Relaxed structures: InGa3PSb3

In InGa3PSb3, every Sb atom was replaced by As or Bi. Each began in the structure of InGa3PSb3, and the atoms and the lattice relaxed within its symmetry.

InGa3PSb3 (Pmm2), relaxed in AM05 (VASP):
{"group": "Pmm2", "cell": {"a": 4.275, "b": 4.275, "c": 12.183}, "sites": [["Ga", "1a", 0, 0, 0.5269], ["Ga", "1a", 0, 0, 0.9851], ["Ga", "1d", 0.5, 0.5, 0.7315], ["In", "1d", 0.5, 0.5, 0.2565], ["P", "1c", 0.5, 0, 0.6293], ["Sb", "1b", 0, 0.5, 0.4009], ["Sb", "1b", 0, 0.5, 0.8584], ["Sb", "1c", 0.5, 0, 0.1114]]}

InGa3PSb3 (Pmm2), relaxed in vdW-DF3-opt1 (Quantum ESPRESSO):
{"group": "Pmm2", "cell": {"a": 4.275, "b": 4.276, "c": 12.188}, "sites": [["Ga", "1a", 0, 0, 0.015], ["Ga", "1a", 0, 0, 0.4731], ["Ga", "1d", 0.5, 0.5, 0.2682], ["In", "1d", 0.5, 0.5, 0.7435], ["P", "1b", 0, 0.5, 0.3706], ["Sb", "1b", 0, 0.5, 0.8888], ["Sb", "1c", 0.5, 0, 0.1417], ["Sb", "1c", 0.5, 0, 0.599]]}

InGa3PAs3 (Pmm2), relaxed in r2SCAN (our DFT code):
{"group": "Pmm2", "cell": {"a": 4.035, "b": 4.036, "c": 11.51}, "sites": [["As", "1b", 0, 0.5, 0.3946], ["As", "1b", 0, 0.5, 0.866], ["As", "1c", 0.5, 0, 0.1096], ["Ga", "1a", 0, 0, 0.5157], ["Ga", "1a", 0, 0, 0.9883], ["Ga", "1d", 0.5, 0.5, 0.7438], ["In", "1d", 0.5, 0.5, 0.2522], ["P", "1c", 0.5, 0, 0.6298]]}

InGa3PAs3 (Pmm2), relaxed in PBEsol (our DFT code):
{"group": "Pmm2", "cell": {"a": 4.027, "b": 4.028, "c": 11.478}, "sites": [["As", "1b", 0, 0.5, 0.3945], ["As", "1b", 0, 0.5, 0.8659], ["As", "1c", 0.5, 0, 0.1098], ["Ga", "1a", 0, 0, 0.5158], ["Ga", "1a", 0, 0, 0.9884], ["Ga", "1d", 0.5, 0.5, 0.7435], ["In", "1d", 0.5, 0.5, 0.2523], ["P", "1c", 0.5, 0, 0.6297]]}

InGa3PAs3 (Pmm2), relaxed in vdW-DF3-opt1 (Quantum ESPRESSO):
{"group": "Pmm2", "cell": {"a": 4.041, "b": 4.042, "c": 11.523}, "sites": [["As", "1b", 0, 0.5, 0.3946], ["As", "1b", 0, 0.5, 0.8658], ["As", "1c", 0.5, 0, 0.1099], ["Ga", "1a", 0, 0, 0.516], ["Ga", "1a", 0, 0, 0.9883], ["Ga", "1d", 0.5, 0.5, 0.7433], ["In", "1d", 0.5, 0.5, 0.2524], ["P", "1c", 0.5, 0, 0.6298]]}

InGa3PAs3 (Pmm2), relaxed in HSE06 (our DFT code):
{"group": "Pmm2", "cell": {"a": 4.044, "b": 4.045, "c": 11.523}, "sites": [["As", "1b", 0, 0.5, 0.394], ["As", "1b", 0, 0.5, 0.8662], ["As", "1c", 0.5, 0, 0.1103], ["Ga", "1a", 0, 0, 0.5153], ["Ga", "1a", 0, 0, 0.9887], ["Ga", "1d", 0.5, 0.5, 0.7437], ["In", "1d", 0.5, 0.5, 0.2522], ["P", "1c", 0.5, 0, 0.6296]]}

InGa3PBi3 (Pmm2), relaxed in PBEsol (our DFT code):
{"group": "Pmm2", "cell": {"a": 4.348, "b": 4.37, "c": 12.573}, "sites": [["Bi", "1b", 0, 0.5, 0.8889], ["Bi", "1c", 0.5, 0, 0.1459], ["Bi", "1c", 0.5, 0, 0.5956], ["Ga", "1a", 0, 0, 0.017], ["Ga", "1a", 0, 0, 0.4667], ["Ga", "1d", 0.5, 0.5, 0.2745], ["In", "1d", 0.5, 0.5, 0.7405], ["P", "1b", 0, 0.5, 0.3709]]}

InGa3PBi3 (Pmm2), relaxed in AM05 (VASP):
{"group": "Pmm2", "cell": {"a": 4.365, "b": 4.382, "c": 12.616}, "sites": [["Bi", "1b", 0, 0.5, 0.8886], ["Bi", "1c", 0.5, 0, 0.1457], ["Bi", "1c", 0.5, 0, 0.5958], ["Ga", "1a", 0, 0, 0.0169], ["Ga", "1a", 0, 0, 0.467], ["Ga", "1d", 0.5, 0.5, 0.2744], ["In", "1d", 0.5, 0.5, 0.7407], ["P", "1b", 0, 0.5, 0.3708]]}

InGa3PBi3 (Pmm2), relaxed in vdW-DF3-opt1 (Quantum ESPRESSO):
{"group": "Pmm2", "cell": {"a": 4.355, "b": 4.38, "c": 12.631}, "sites": [["Bi", "1b", 0, 0.5, 0.8889], ["Bi", "1c", 0.5, 0, 0.1458], ["Bi", "1c", 0.5, 0, 0.5958], ["Ga", "1a", 0, 0, 0.017], ["Ga", "1a", 0, 0, 0.4671], ["Ga", "1d", 0.5, 0.5, 0.2741], ["In", "1d", 0.5, 0.5, 0.7405], ["P", "1b", 0, 0.5, 0.3708]]}

InGa3PBi3 (Pmm2), relaxed in HSE06 (our DFT code):
{"group": "Pmm2", "cell": {"a": 4.381, "b": 4.383, "c": 12.572}, "sites": [["Bi", "1b", 0, 0.5, 0.888], ["Bi", "1c", 0.5, 0, 0.1444], ["Bi", "1c", 0.5, 0, 0.5969], ["Ga", "1a", 0, 0, 0.0161], ["Ga", "1a", 0, 0, 0.4692], ["Ga", "1d", 0.5, 0.5, 0.2727], ["In", "1d", 0.5, 0.5, 0.7418], ["P", "1b", 0, 0.5, 0.3709]]}

InGa3PBi3 (Pmm2), held on the lattice of InGa3PSb3, relaxed in r2SCAN (our DFT code):
{"group": "Pmm2", "cell": {"a": 4.284, "b": 4.285, "c": 12.191}, "sites": [["Bi", "1b", 0, 0.5, 0.4051], ["Bi", "1b", 0, 0.5, 0.8544], ["Bi", "1c", 0.5, 0, 0.111], ["Ga", "1a", 0, 0, 0.5331], ["Ga", "1a", 0, 0, 0.9827], ["Ga", "1d", 0.5, 0.5, 0.7255], ["In", "1d", 0.5, 0.5, 0.2587], ["P", "1c", 0.5, 0, 0.6295]]}

InGa3PBi3 (Pmm2), held on the lattice of InGa3PSb3, relaxed in PBEsol (our DFT code):
{"group": "Pmm2", "cell": {"a": 4.268, "b": 4.271, "c": 12.141}, "sites": [["Bi", "1b", 0, 0.5, 0.889], ["Bi", "1c", 0.5, 0, 0.1466], ["Bi", "1c", 0.5, 0, 0.5941], ["Ga", "1a", 0, 0, 0.0178], ["Ga", "1a", 0, 0, 0.4653], ["Ga", "1d", 0.5, 0.5, 0.276], ["In", "1d", 0.5, 0.5, 0.7406], ["P", "1b", 0, 0.5, 0.3705]]}

InGa3PBi3 (Pmm2), held on the lattice of InGa3PSb3, relaxed in vdW-DF3-opt1 (Quantum ESPRESSO):
{"group": "Pmm2", "cell": {"a": 4.278, "b": 4.28, "c": 12.175}, "sites": [["Bi", "1b", 0, 0.5, 0.889], ["Bi", "1c", 0.5, 0, 0.1464], ["Bi", "1c", 0.5, 0, 0.5943], ["Ga", "1a", 0, 0, 0.0178], ["Ga", "1a", 0, 0, 0.4657], ["Ga", "1d", 0.5, 0.5, 0.2756], ["In", "1d", 0.5, 0.5, 0.7407], ["P", "1b", 0, 0.5, 0.3705]]}

InGa3PBi3 (Pmm2), held on the lattice of InGa3PSb3, relaxed in HSE06 (our DFT code):
{"group": "Pmm2", "cell": {"a": 4.287, "b": 4.287, "c": 12.194}, "sites": [["Bi", "1b", 0, 0.5, 0.4041], ["Bi", "1b", 0, 0.5, 0.855], ["Bi", "1c", 0.5, 0, 0.1116], ["Ga", "1a", 0, 0, 0.5321], ["Ga", "1a", 0, 0, 0.9834], ["Ga", "1d", 0.5, 0.5, 0.7262], ["In", "1d", 0.5, 0.5, 0.2584], ["P", "1c", 0.5, 0, 0.6293]]}
